Relaxed structures: Zn5S2SeTe2

One point defect at a time was put into Zn5S2SeTe2: S vacancy; Se interstitial. The perfect cell has 30 atoms. Its lattice was held, and the atoms relaxed.

Zn5S2SeTe2 (I-4m2), relaxed in r2SCAN+D4:
{"group": "I-4m2", "cell": {"a": 4.058, "c": 28.299}, "sites": [["S", "4f", 0, 0.5, 0.1578], ["Se", "2d", 0, 0.5, 0.75], ["Te", "4f", 0, 0.5, 0.5568], ["Zn", "2b", 0, 0, 0.5], ["Zn", "4e", 0, 0, 0.1139], ["Zn", "4e", 0, 0, 0.2986]]}

A neutral S vacancy in Zn5S2SeTe2 (I-4m2), 30-atom cell, relaxed in HSE06:
29
Lattice="4.094 4.094 0 4.094 -8.188 0 -2.047 -2.047 -14.3203" pbc="T T T"
Zn 4.221 -4.224 -14.252
Zn 0.068 0.053 -14.281
Te 4.253 -2.055 -12.77
Te -0.03 -2.049 -12.707
Te 4.334 -6.224 -12.507
Zn 2.129 -2.69 -11.524
Zn 2.16 -6.232 -11.045
Zn 2.324 1.546 -10.627
S 2.016 -4.186 -9.82
S 6.065 -4.139 -9.809
Zn 3.713 0.249 -8.969
Zn 4.032 -3.976 -8.591
Zn 3.552 -8.103 -8.18
Se 4.016 -1.849 -7.325
Se -0.004 -2.011 -7.161
Se 4.076 -6.019 -7.122
Zn 1.937 -6.012 -5.832
Zn 2.075 -1.969 -5.813
Zn 6.158 -6.114 -5.731
S 6.116 -4.006 -4.557
S 2.044 -4.016 -4.528
S 2.064 0.038 -4.498
Zn 4.082 -8.135 -3.283
Zn 4.087 -4.058 -3.253
Zn 4.12 0.017 -3.228
Te 4.109 2.089 -1.651
Te 4.16 -6.119 -1.618
Te 4.189 -2.042 -1.583
Zn 2.07 -2.004 -0.062

A neutral S vacancy in Zn5S2SeTe2 (I-4m2), 30-atom cell, relaxed in PBEsol:
29
Lattice="4.044 4.044 0 4.044 -8.0879 0 -2.022 -2.022 -14.1306" pbc="T T T"
Zn 0.064 0.059 -14.085
Zn 4.167 -4.172 -14.05
Te 4.197 -2.017 -12.599
Te -0.056 -2.01 -12.511
Te 4.291 -6.145 -12.32
Zn 2.097 -2.648 -11.356
Zn 2.127 -6.155 -10.896
Zn 2.276 1.511 -10.454
S 1.973 -4.142 -9.673
S 5.986 -4.111 -9.7
Zn 3.664 0.23 -8.856
Zn 3.985 -3.931 -8.484
Zn 3.524 -8.005 -8.097
Se 3.972 -1.82 -7.243
Se 0.009 -2.002 -7.086
Se 4.037 -5.945 -7.034
Zn 1.92 -5.947 -5.763
Zn 2.056 -1.948 -5.737
Zn 2.053 2.053 -5.664
S 2.023 -3.969 -4.475
S 6.042 -3.956 -4.501
S 2.044 0.038 -4.444
Zn 4.034 -8.032 -3.248
Zn 4.035 -4.006 -3.215
Zn 4.074 0.017 -3.192
Te 4.108 -6.041 -1.593
Te 4.14 -2.014 -1.556
Te 4.057 2.068 -1.629
Zn 2.044 -1.958 -0.05

A neutral S vacancy in Zn5S2SeTe2 (I-4m2), 30-atom cell, relaxed in r2SCAN:
29
Lattice="4.0738 4.0738 0 4.0738 -8.1476 0 -2.0369 -2.0369 -14.2132" pbc="T T T"
Zn 0.066 0.054 -14.173
Zn 4.198 -4.2 -14.138
Te 4.228 -2.039 -12.667
Te -0.03 -2.032 -12.595
Te 4.309 -6.194 -12.404
Zn 2.12 -2.67 -11.418
Zn 2.145 -6.198 -10.953
Zn 2.304 1.523 -10.538
S 1.998 -4.165 -9.732
S 6.034 -4.125 -9.738
Zn 3.676 0.245 -8.911
Zn 4.013 -3.958 -8.527
Zn 3.541 -8.064 -8.127
Se 3.997 -1.838 -7.277
Se 4.063 -5.993 -7.073
Se 0.004 -2.006 -7.119
Zn 1.93 -5.986 -5.797
Zn 2.068 -1.962 -5.773
Zn 6.136 -6.082 -5.695
S 2.036 -3.998 -4.501
S 6.087 -3.986 -4.529
S 2.057 0.038 -4.472
Zn 4.064 -8.094 -3.266
Zn 4.067 -4.038 -3.235
Zn 4.102 0.017 -3.211
Te 4.138 -6.088 -1.607
Te 4.168 -2.03 -1.572
Te 4.091 2.08 -1.64
Zn 2.061 -1.985 -0.053

A neutral Se interstitial in Zn5S2SeTe2 (I-4m2), 30-atom cell, relaxed in HSE06:
31
Lattice="4.094 4.094 0 4.094 -8.188 0 -2.047 -2.047 -14.3203" pbc="T T T"
Zn 0.056 0.024 -14.299
Te 4.041 -6.001 -12.864
Te 4.15 -2.049 -12.841
Te 0.084 -2.031 -12.673
Zn 6.139 -5.682 -11.288
Zn 2.043 -6.162 -11.151
Zn 2.234 -2.421 -11.164
Se 1.139 0.466 -10.357
S 2.15 -4.29 -9.78
S 5.944 -3.953 -9.779
S 2.527 -0.931 -9.388
Zn 3.771 -8.044 -8.427
Zn 0.299 -4.133 -8.386
Zn 4.051 -4.109 -8.428
Se -0.002 -2.009 -7.183
Se 4.087 -6.107 -6.998
Se 4.194 -2.107 -6.978
Zn 2.056 -2.013 -5.77
Zn 2.101 2.021 -5.733
Zn 2.092 -6.16 -5.583
S 2.048 -4.057 -4.48
S 2.058 0.001 -4.506
S 6.184 -4.138 -4.447
Zn 4.098 0.019 -3.273
Zn 4.109 -4.096 -3.25
Zn 0.038 -0.004 -3.237
Te 4.034 -2.02 -1.684
Te 4.161 -6.145 -1.643
Te 4.095 2.048 -1.637
Zn 6.124 -1.967 -0.204
Zn 2.009 -1.971 -0.021

A neutral Se interstitial in Zn5S2SeTe2 (I-4m2), 30-atom cell, relaxed in PBEsol:
31
Lattice="4.044 4.044 0 4.044 -8.0879 0 -2.022 -2.022 -14.1306" pbc="T T T"
Zn 0.054 0.023 -14.107
Te 4 -5.922 -12.691
Te 4.102 -2.014 -12.661
Te 0.101 -2.001 -12.496
Zn 6.082 -5.591 -11.128
Zn 2.029 -6.097 -10.999
Zn 2.222 -2.378 -10.984
Se 1.109 0.461 -10.29
S 2.121 -4.245 -9.651
S 5.866 -3.899 -9.635
S 2.461 -0.932 -9.195
Zn 3.743 -7.94 -8.337
Zn 0.291 -4.075 -8.288
Zn 3.991 -4.059 -8.313
Se -0.002 -1.978 -7.095
Se 4.048 -6.037 -6.909
Se 4.141 -2.08 -6.887
Zn 2.025 -1.995 -5.696
Zn 2.085 1.995 -5.656
Zn 2.075 -6.093 -5.51
S 2.032 -0.004 -4.45
S 6.107 -4.093 -4.388
S 2.024 -4.014 -4.428
Zn 4.057 -4.054 -3.214
Zn 0.041 -0.008 -3.201
Zn 4.048 0.01 -3.242
Te 3.974 -2.002 -1.662
Te 4.109 -6.076 -1.617
Te 4.04 2.015 -1.622
Zn 6.041 -1.926 -0.203
Zn 1.974 -1.937 -0.017

A neutral Se interstitial in Zn5S2SeTe2 (I-4m2), 30-atom cell, relaxed in r2SCAN:
31
Lattice="4.0738 4.0738 0 4.0738 -8.1476 0 -2.0369 -2.0369 -14.2132" pbc="T T T"
Zn 0.051 0.023 -14.193
Te 4.017 -5.964 -12.776
Te 4.123 -2.033 -12.741
Te 0.083 -2.021 -12.573
Zn 6.105 -5.64 -11.206
Zn 2.032 -6.13 -11.068
Zn 2.222 -2.407 -11.064
Se 1.138 0.482 -10.279
S 2.144 -4.273 -9.702
S 5.909 -3.927 -9.703
S 2.523 -0.924 -9.302
Zn 3.748 -8.006 -8.368
Zn 4.032 -4.092 -8.358
Zn 0.307 -4.12 -8.316
Se -0.004 -2.002 -7.135
Se 4.07 -6.083 -6.943
Se 4.181 -2.105 -6.913
Zn 2.044 -2.007 -5.731
Zn 2.094 2.009 -5.693
Zn 2.091 -6.134 -5.533
S 2.038 -4.038 -4.451
S 2.048 -0.003 -4.48
S 6.156 -4.123 -4.416
Zn 4.077 0.017 -3.258
Zn 4.09 -4.079 -3.233
Zn 0.042 -0.008 -3.22
Te 4.009 -2.011 -1.678
Te 4.136 -6.118 -1.635
Te 4.071 2.035 -1.629
Zn 6.088 -1.945 -0.208
Zn 1.994 -1.958 -0.022

A neutral Se interstitial in Zn5S2SeTe2 (I-4m2), 30-atom cell, relaxed in r2SCAN+D4:
31
Lattice="4.0584 4.0584 0 4.0584 -8.1167 0 -2.0292 -2.0292 -14.1496" pbc="T T T"
Zn 0.053 0.022 -14.127
Te 4.003 -5.939 -12.721
Te 4.105 -2.021 -12.681
Te 0.084 -2.015 -12.515
Zn 6.084 -5.614 -11.154
Zn 2.027 -6.11 -11.02
Zn 2.211 -2.399 -11.01
Se 1.133 0.479 -10.242
S 2.136 -4.261 -9.656
S 5.884 -3.911 -9.655
S 2.508 -0.923 -9.248
Zn 3.734 -7.976 -8.332
Zn 0.306 -4.104 -8.278
Zn 4.014 -4.075 -8.316
Se -0.006 -1.994 -7.105
Se 4.057 -6.061 -6.912
Se 4.167 -2.097 -6.878
Zn 2.034 -2 -5.709
Zn 2.088 2.001 -5.667
Zn 2.088 -6.112 -5.504
S 2.039 -0.004 -4.462
S 6.134 -4.11 -4.396
S 2.03 -4.022 -4.434
Zn 4.075 -4.064 -3.222
Zn 0.043 -0.009 -3.207
Zn 4.06 0.016 -3.25
Te 3.994 -2.004 -1.673
Te 4.123 -6.095 -1.628
Te 4.055 2.024 -1.624
Zn 6.065 -1.931 -0.209
Zn 1.987 -1.949 -0.024
